Relaxed structures: W3MoSe2Te6

One point defect at a time was put into W3MoSe2Te6: Se vacancy (site 1 of 2); W interstitial; He interstitial. The perfect cell has 36 atoms. Its lattice was held, and the atoms relaxed.

A neutral Se vacancy (site 1 of 2) in W3MoSe2Te6 (P3m1), 36-atom cell, relaxed in r2SCAN+rVV10 (VASP):
{"group": "P31m", "cell": {"a": 6.027, "c": 27.996}, "sites": [["Mo", "1a", 0, 0, 0.7432], ["Mo", "2b", "1/3", "2/3", 0.743], ["Se", "1a", 0, 0, 0.4471], ["Se", "2b", "1/3", "2/3", 0.4425], ["Se", "2b", "1/3", "2/3", 0.5586], ["Te", "1a", 0, 0, 0.0654], ["Te", "1a", 0, 0, 0.9348], ["Te", "2b", "1/3", "2/3", 0.0654], ["Te", "2b", "1/3", "2/3", 0.9348], ["Te", "3c", 0, 0.3328, 0.678], ["Te", "3c", 0, 0.3329, 0.3226], ["Te", "3c", 0, 0.3335, 0.192], ["Te", "3c", 0, 0.3336, 0.8082], ["W", "1a", 0, 0, 0.2572], ["W", "2b", "1/3", "2/3", 0.2574], ["W", "3c", 0, 0.3333, 0.0001], ["W", "3c", 0, 0.3401, 0.5009]]}

A neutral Se vacancy (site 1 of 2) in W3MoSe2Te6 (P3m1), 36-atom cell, relaxed in rev-vdW-DF2 (VASP):
{"group": "P31m", "cell": {"a": 6.016, "c": 27.738}, "sites": [["Mo", "1a", 0, 0, 0.7437], ["Mo", "2b", "1/3", "2/3", 0.7435], ["Se", "1a", 0, 0, 0.4445], ["Se", "2b", "1/3", "2/3", 0.4418], ["Se", "2b", "1/3", "2/3", 0.5596], ["Te", "1a", 0, 0, 0.0667], ["Te", "1a", 0, 0, 0.9334], ["Te", "2b", "1/3", "2/3", 0.0667], ["Te", "2b", "1/3", "2/3", 0.9334], ["Te", "3c", 0, 0.3327, 0.6773], ["Te", "3c", 0, 0.3329, 0.3237], ["Te", "3c", 0, 0.3335, 0.1904], ["Te", "3c", 0, 0.3335, 0.8099], ["W", "1a", 0, 0, 0.257], ["W", "2b", "1/3", "2/3", 0.2571], ["W", "3c", 0, 0.3333, 0.0001], ["W", "3c", 0, 0.335, 0.501]]}

A neutral W interstitial in W3MoSe2Te6 (P3m1), 36-atom cell, relaxed in r2SCAN+rVV10 (VASP):
37
Lattice="5.2193 3.0134 0 5.2193 -3.0134 0 0 0 -27.9957" pbc="T T T"
W 9.426 -0.53 -27.229
Te 7.09 -1.879 -26.543
Te 3.553 -1.505 -25.674
Te 5.646 0.898 -25.674
Te 5.492 -2.802 -22.487
Te 3.743 0.228 -22.433
Te 7.241 0.195 -22.433
Mo 1.991 -0.789 -20.644
Mo 5.485 -0.813 -20.644
Mo 8.992 -0.781 -20.629
Te 5.494 -2.801 -18.809
Te 3.746 0.206 -18.832
Te 7.224 0.209 -18.832
Se 1.923 -0.845 -15.655
Se 5.402 -0.844 -15.655
Se 8.881 -0.845 -15.656
W 5.4 -2.855 -14.051
W 3.66 0.159 -14.051
W 7.14 0.158 -14.051
Se 1.919 -0.847 -12.448
Se 5.398 -0.847 -12.448
Se 8.877 -0.847 -12.447
Te 5.332 -2.894 -9.298
Te 3.586 0.113 -9.273
Te 7.064 0.117 -9.273
W 1.828 -0.88 -7.455
W 5.324 -0.909 -7.455
W 8.825 -0.877 -7.47
Te 3.579 0.128 -5.656
Te 7.073 0.103 -5.656
Te 5.318 -2.902 -5.611
Te 1.984 -1.087 -2.401
Te 5.223 -0.67 -2.401
Te 8.674 -0.965 -1.726
W 5.855 -2.592 -0.75
W 3.547 -0.376 -0.254
W 6.62 0.328 -0.254

A neutral W interstitial in W3MoSe2Te6 (P3m1), 36-atom cell, relaxed in rev-vdW-DF2 (VASP):
37
Lattice="5.2097 3.0078 0 5.2097 -3.0078 0 0 0 -27.7376" pbc="T T T"
W 9.4 -0.534 -26.974
Te 7.067 -1.881 -26.253
Te 3.577 -1.505 -25.388
Te 5.648 0.924 -25.388
Te 5.478 -2.799 -22.319
Te 3.729 0.23 -22.254
Te 7.226 0.188 -22.254
Mo 1.979 -0.789 -20.455
Mo 5.469 -0.818 -20.455
Mo 8.977 -0.779 -20.436
Te 5.48 -2.798 -18.6
Te 3.734 0.203 -18.629
Te 7.205 0.206 -18.629
Se 1.92 -0.843 -15.548
Se 5.392 -0.842 -15.548
Se 8.865 -0.843 -15.549
W 5.391 -2.849 -13.925
W 3.654 0.159 -13.925
W 7.127 0.159 -13.925
Se 1.916 -0.846 -12.304
Se 5.388 -0.845 -12.304
Se 8.861 -0.845 -12.303
Te 5.326 -2.887 -9.254
Te 3.582 0.114 -9.224
Te 7.053 0.118 -9.224
W 1.823 -0.876 -7.388
W 5.316 -0.91 -7.388
W 8.816 -0.872 -7.404
Te 3.573 0.131 -5.572
Te 7.063 0.102 -5.572
Te 5.31 -2.896 -5.519
Te 1.98 -1.088 -2.416
Te 5.21 -0.668 -2.416
Te 8.648 -0.968 -1.745
W 5.852 -2.583 -0.747
W 3.544 -0.385 -0.241
W 6.601 0.335 -0.241

A neutral He interstitial in W3MoSe2Te6 (P3m1), 36-atom cell, relaxed in r2SCAN+rVV10 (VASP):
37
Lattice="5.2193 3.0134 0 5.2193 -3.0134 0 0 0 -27.9957" pbc="T T T"
W 5.259 -2.982 -27.718
W 3.521 0.019 -27.718
W 7.01 0.036 -27.718
Te 1.78 -0.973 -25.892
Te 5.267 -0.973 -25.895
Te 3.524 2.033 -25.895
Te 5.263 -2.984 -22.517
Te 3.523 0.029 -22.517
Te 7.003 0.029 -22.517
Mo 1.783 -0.975 -20.7
Mo 5.263 -0.975 -20.7
Mo 8.742 -0.975 -20.7
Te 5.263 -2.984 -18.884
Te 3.523 0.029 -18.884
Te 7.003 0.029 -18.884
Se 1.789 -0.979 -15.653
Se 5.269 -0.979 -15.653
Se 3.529 2.035 -15.653
W 0.05 0.026 -14.046
W 3.529 0.026 -14.046
W 7.008 0.026 -14.046
Se 1.789 -0.979 -12.439
Se 5.269 -0.979 -12.439
Se 3.529 2.035 -12.439
Te 0.055 0.023 -9.212
Te 3.53 0.029 -9.213
Te 7.006 0.023 -9.213
W 1.798 -0.984 -7.389
W 5.263 -0.983 -7.389
W 8.749 -0.972 -7.389
Te 0.07 0.014 -5.57
Te 3.531 0.047 -5.569
Te 6.991 0.014 -5.569
He 3.529 -1.983 -3.554
Te 1.765 -0.964 -1.544
Te 5.283 -0.964 -1.54
Te 3.524 2.015 -1.54

A neutral He interstitial in W3MoSe2Te6 (P3m1), 36-atom cell, relaxed in rev-vdW-DF2 (VASP):
37
Lattice="5.2097 3.0078 0 5.2097 -3.0078 0 0 0 -27.7376" pbc="T T T"
W 5.248 -2.976 -27.45
W 3.52 0.017 -27.45
W 7.002 0.032 -27.45
Te 1.779 -0.973 -25.605
Te 5.261 -0.973 -25.605
Te 3.52 2.027 -25.605
Te 5.255 -2.98 -22.344
Te 3.519 0.028 -22.344
Te 6.992 0.028 -22.344
Mo 1.782 -0.975 -20.51
Mo 5.255 -0.975 -20.51
Mo 8.728 -0.975 -20.51
Te 5.255 -2.98 -18.678
Te 3.519 0.028 -18.678
Te 6.992 0.028 -18.678
Se 1.784 -0.976 -15.547
Se 5.257 -0.976 -15.547
Se 3.52 2.032 -15.547
W 0.047 0.027 -13.922
W 3.52 0.027 -13.922
W 6.993 0.027 -13.922
Se 1.784 -0.976 -12.297
Se 5.257 -0.976 -12.297
Se 3.52 2.032 -12.297
Te 0.052 0.024 -9.17
Te 3.521 0.032 -9.17
Te 6.99 0.024 -9.17
W 1.793 -0.981 -7.326
W 5.25 -0.981 -7.327
W 8.731 -0.967 -7.327
Te 0.071 0.013 -5.489
Te 6.972 0.013 -5.488
Te 3.521 0.053 -5.488
He 3.521 -1.979 -3.519
Te 1.761 -0.962 -1.551
Te 5.279 -0.962 -1.55
Te 3.52 2.006 -1.55
